Relaxed structures from a DFT study of Li on W's site in WSe2 (P63/mmc)

They can include metastable forms and reference structures, such as a clean host or a free molecule. Learned potentials proposed many of the starting structures, and made any amorphous part.

A periodic cell (LiSe36W17, charge -2, net moment 3 μB), relaxed in DD-RSH-CAM:
54
Lattice="9.9001 0 0 4.95 8.5737 0 0 0 13.1509" pbc="T T T"
Se 1.694 0.915 1.623
Se 4.965 0.942 1.61
Se 8.236 0.941 1.635
Se 9.886 3.873 1.626
Se 8.268 6.683 1.607
Se 11.542 6.686 1.607
Se 3.27 3.797 1.661
Se 6.616 3.806 1.656
Se 4.954 6.684 1.656
W 3.338 1.85 3.281
W 6.558 1.874 3.288
Li 9.935 1.935 3.291
W 4.941 4.755 3.284
W 8.262 4.827 3.284
W 11.521 4.827 3.286
W 6.659 7.598 3.285
W 9.907 7.625 3.284
W 13.149 7.6 3.282
Se 1.69 0.912 4.943
Se 8.23 0.944 4.938
Se 3.271 3.795 4.908
Se 6.616 3.809 4.914
Se 9.891 3.876 4.947
Se 4.952 6.685 4.912
Se 4.958 0.941 4.959
Se 8.27 6.681 4.961
Se 11.545 6.691 4.96
Se 3.297 1.903 8.202
Se 6.601 1.901 8.2
Se 9.899 1.905 8.204
Se 4.947 4.763 8.207
Se 8.251 4.761 8.201
Se 11.546 4.761 8.201
Se 6.597 7.622 8.203
Se 9.898 7.621 8.209
Se 13.199 7.625 8.2
W 1.655 0.954 9.859
W 4.954 0.962 9.86
W 8.252 0.955 9.859
W 3.3 3.811 9.859
W 6.604 3.81 9.858
W 9.903 3.817 9.859
W 4.951 6.674 9.861
W 8.248 6.669 9.859
W 11.558 6.67 9.858
Se 3.296 1.902 11.518
Se 6.603 1.902 11.519
Se 9.9 1.904 11.515
Se 4.949 4.761 11.512
Se 8.249 4.76 11.515
Se 11.548 4.761 11.516
Se 6.599 7.622 11.517
Se 9.899 7.619 11.509
Se 13.198 7.624 11.518

A periodic cell (LiSe36W17, net moment 3 μB), relaxed in DD-RSH-CAM:
54
Lattice="9.9001 0 0 4.95 8.5737 0 0 0 13.1509" pbc="T T T"
Se 1.689 0.883 1.628
Se 4.95 0.938 1.601
Se 3.266 3.794 1.641
Se 6.616 3.804 1.633
Se 9.874 3.899 1.623
Se 4.95 6.666 1.628
Se 8.271 6.686 1.582
Se 11.534 6.687 1.588
Se 8.249 0.936 1.663
W 3.315 1.86 3.275
W 6.561 1.888 3.274
Li 9.986 1.981 3.274
W 4.941 4.748 3.274
W 8.254 4.84 3.276
W 11.514 4.82 3.274
W 6.654 7.565 3.273
W 9.903 7.623 3.274
W 13.162 7.569 3.274
Se 1.69 0.882 4.92
Se 4.952 0.937 4.947
Se 8.251 0.934 4.884
Se 3.266 3.793 4.907
Se 6.615 3.803 4.916
Se 9.874 3.9 4.927
Se 4.951 6.666 4.92
Se 8.27 6.688 4.966
Se 11.534 6.686 4.959
Se 3.297 1.902 8.192
Se 6.599 1.901 8.192
Se 9.899 1.903 8.192
Se 4.947 4.759 8.194
Se 8.248 4.76 8.192
Se 11.547 4.759 8.191
Se 6.597 7.618 8.193
Se 9.898 7.62 8.196
Se 13.199 7.619 8.192
W 1.653 0.955 9.848
W 4.953 0.957 9.848
W 8.254 0.955 9.848
W 3.301 3.811 9.848
W 6.604 3.812 9.848
W 9.903 3.813 9.847
W 4.953 6.671 9.848
W 8.251 6.669 9.848
W 11.555 6.669 9.847
Se 3.296 1.902 11.504
Se 6.599 1.902 11.503
Se 9.898 1.903 11.503
Se 4.947 4.759 11.502
Se 8.248 4.76 11.502
Se 11.547 4.76 11.503
Se 6.597 7.618 11.503
Se 9.899 7.618 11.499
Se 13.198 7.619 11.503
